Crystal record: BaPt2Sb2 (I4/mmm)

This crystal was modelled from BaPd2Sb2 (I4/mmm) by replacing Pd by Pt.

The geometry is from r2SCAN (VASP, 520 eV cutoff) under symmetry constraints. Single-point runs followed with the hybrid HSE06 (VASP). Values from PBEsol (VASP) and the machine-learned potential MACE-MPA-0 follow a separate relaxation.

Computing times, on virtual CPUs of a shared Intel Xeon server
Method | k-points | One run
r2SCAN (VASP) | 8×8×8 | not given
r2SCAN (GPAW) | 8×8×8 | 2.6 min on 8 CPUs
PBEsol (VASP) | 8×8×8 | not given
MS2 (VASP) | 8×8×8 | not given
HSE06 (VASP) | 8×8×8 | not given
MACE-MPA-0 | n/a | under 1 s on 1 CPU
One run is the wall time to compute the 5-atom cell from scratch, at fixed geometry with those k-points, plus any analysis of its bands, orbitals and charges, which differs between methods. HSE06 (VASP) takes its exact exchange from every second k-point along each axis.

A machine-learned potential finds that this structure, once disturbed, distorts and gains at least 76 meV per atom. HSE06 tends to make a metal's bands too wide and its moments too large, so a GGA is often nearer to measurement. The density of states is a broadened average over interpolated bands, and can be 20% or more from the value at the Fermi level itself.

Property | r2SCAN | HSE06 | PBEsol | MACE-MPA-0
Formation energy (eV/atom) | −0.810 | n/a | −0.716 | −0.737
Volume per atom (Å³) | 25.45 | n/a | 24.62 | 25.92
Density of states at E_F (states/eV per atom) | 0.42 | 0.33 | 0.45 | n/a
Highest phonon at Γ (cm⁻¹) | n/a | n/a | 166 | 144

It has no band gap in r2SCAN, and the states at the Fermi level are mainly Pt d and Sb p. It has none in HSE06 either.

At 0 K, PBEsol finds it unstable, with imaginary vibration at the zone centre (down to 62i cm⁻¹).

data_BaPt2Sb2
_symmetry_space_group_name_H-M 'I4/mmm'
_symmetry_Int_Tables_number 139
_cell_length_a 4.788
_cell_length_b 4.788
_cell_length_c 11.104
_cell_angle_alpha 90
_cell_angle_beta 90
_cell_angle_gamma 90
loop_
_atom_site_label
_atom_site_fract_x
_atom_site_fract_y
_atom_site_fract_z
Pt1 0 0.5 0.25
Sb1 0 0 0.3581
Ba1 0 0 0